Relaxed structures: Sc2Al2BN5

In Sc2Al2BN5, every Sc atom was replaced by Y or In. Each began in the structure of Sc2Al2BN5, and the atoms and the lattice relaxed within its symmetry.

In2Al2BN5 (R3m), unstable to distortion according to a learned potential, relaxed in PBE (VASP):
{"group": "R3m", "cell": {"a": 3.204, "c": 39.787}, "sites": [["Al", "3a", 0, 0, 0.1983], ["Al", "3a", 0, 0, 0.8015], ["B", "3a", 0, 0, 0.9962], ["In", "3a", 0, 0, 0.3969], ["In", "3a", 0, 0, 0.6017], ["N", "3a", 0, 0, 0.1512], ["N", "3a", 0, 0, 0.3424], ["N", "3a", 0, 0, 0.5473], ["N", "3a", 0, 0, 0.7552], ["N", "3a", 0, 0, 0.9592]]}

Y2Al2BN5 (R3m), held on the lattice of Sc2Al2BN5, relaxed in PBE (VASP):
{"group": "R3m", "cell": {"a": 3.161, "c": 39.298}, "sites": [["Al", "3a", 0, 0, 0.197], ["Al", "3a", 0, 0, 0.8031], ["B", "3a", 0, 0, 0.0031], ["N", "3a", 0, 0, 0.0401], ["N", "3a", 0, 0, 0.243], ["N", "3a", 0, 0, 0.4551], ["N", "3a", 0, 0, 0.6579], ["N", "3a", 0, 0, 0.8496], ["Y", "3a", 0, 0, 0.3991], ["Y", "3a", 0, 0, 0.602]]}
